Relaxed structures: V3WMo4

One point defect at a time was put into V3WMo4: V vacancy (site 2 of 3); W vacancy. The perfect cell has 32 atoms. Its lattice was held, and the atoms relaxed.

V3WMo4 (P4/mmm), relaxed in r2SCAN:
{"group": "P4/mmm", "cell": {"a": 4.366, "c": 6.17}, "sites": [["Mo", "4i", 0, 0.5, 0.2471], ["V", "1a", 0, 0, 0], ["V", "1b", 0, 0, 0.5], ["V", "1c", 0.5, 0.5, 0], ["W", "1d", 0.5, 0.5, 0.5]]}

V3WMo4 (P4/mmm), relaxed in PBEsol:
{"group": "P4/mmm", "cell": {"a": 4.339, "c": 6.127}, "sites": [["Mo", "4i", 0, 0.5, 0.2468], ["V", "1a", 0, 0, 0], ["V", "1b", 0, 0, 0.5], ["V", "1c", 0.5, 0.5, 0], ["W", "1d", 0.5, 0.5, 0.5]]}

V3WMo4 (P4/mmm), relaxed in r2SCAN+SOC:
{"group": "P4/mmm", "cell": {"a": 4.366, "c": 6.168}, "sites": [["Mo", "4i", 0, 0.5, 0.2471], ["V", "1a", 0, 0, 0], ["V", "1b", 0, 0, 0.5], ["V", "1c", 0.5, 0.5, 0], ["W", "1d", 0.5, 0.5, 0.5]]}

A neutral V vacancy (site 2 of 3) in V3WMo4 (P4/mmm), 32-atom cell, relaxed in r2SCAN:
{"group": "I4/mmm", "cell": {"a": 8.732, "c": 12.339}, "sites": [["Mo", "16n", 0, 0.2457, 0.1249], ["Mo", "16n", 0, 0.2519, 0.3728], ["V", "2b", 0, 0, 0.5], ["V", "4c", 0, 0.5, 0], ["V", "4d", 0, 0.5, 0.25], ["V", "4e", 0, 0, 0.2521], ["V", "8f", 0.25, 0.25, 0.25], ["W", "8h", 0.2494, 0.2494, 0.5]]}

A neutral V vacancy (site 2 of 3) in V3WMo4 (P4/mmm), 32-atom cell, relaxed in PBEsol:
{"group": "I4/mmm", "cell": {"a": 8.677, "c": 12.253}, "sites": [["Mo", "16n", 0, 0.246, 0.1252], ["Mo", "16n", 0, 0.2518, 0.3727], ["V", "2b", 0, 0, 0.5], ["V", "4c", 0, 0.5, 0], ["V", "4d", 0, 0.5, 0.25], ["V", "4e", 0, 0, 0.2517], ["V", "8f", 0.25, 0.25, 0.25], ["W", "8h", 0.2496, 0.2496, 0.5]]}

A neutral V vacancy (site 2 of 3) in V3WMo4 (P4/mmm), 32-atom cell, relaxed in r2SCAN+SOC:
{"group": "I4/mmm", "cell": {"a": 8.733, "c": 12.337}, "sites": [["Mo", "16n", 0, 0.2457, 0.1248], ["Mo", "16n", 0, 0.2519, 0.3728], ["V", "2b", 0, 0, 0.5], ["V", "4c", 0, 0.5, 0], ["V", "4d", 0, 0.5, 0.25], ["V", "4e", 0, 0, 0.252], ["V", "8f", 0.25, 0.25, 0.25], ["W", "8h", 0.2493, 0.2493, 0.5]]}

A neutral W vacancy in V3WMo4 (P4/mmm), 32-atom cell, relaxed in r2SCAN:
{"group": "I4/mmm", "cell": {"a": 8.732, "c": 12.339}, "sites": [["Mo", "16n", 0, 0.2426, 0.377], ["Mo", "16n", 0, 0.2523, 0.1275], ["V", "4d", 0, 0.5, 0.25], ["V", "4e", 0, 0, 0.2483], ["V", "8f", 0.25, 0.25, 0.25], ["V", "8h", 0.2485, 0.2485, 0], ["W", "2a", 0, 0, 0], ["W", "4c", 0, 0.5, 0]]}

A neutral W vacancy in V3WMo4 (P4/mmm), 32-atom cell, relaxed in PBEsol:
{"group": "I4/mmm", "cell": {"a": 8.677, "c": 12.253}, "sites": [["Mo", "16n", 0, 0.2428, 0.3767], ["Mo", "16n", 0, 0.2521, 0.1277], ["V", "4d", 0, 0.5, 0.25], ["V", "4e", 0, 0, 0.2487], ["V", "8f", 0.25, 0.25, 0.25], ["V", "8h", 0.2488, 0.2488, 0], ["W", "2a", 0, 0, 0], ["W", "4c", 0, 0.5, 0]]}

A neutral W vacancy in V3WMo4 (P4/mmm), 32-atom cell, relaxed in r2SCAN+SOC:
{"group": "I4/mmm", "cell": {"a": 8.733, "c": 12.337}, "sites": [["Mo", "16n", 0, 0.2425, 0.377], ["Mo", "16n", 0, 0.2523, 0.1276], ["V", "4d", 0, 0.5, 0.25], ["V", "4e", 0, 0, 0.2483], ["V", "8f", 0.25, 0.25, 0.25], ["V", "8h", 0.2484, 0.2484, 0], ["W", "2a", 0, 0, 0], ["W", "4c", 0, 0.5, 0]]}
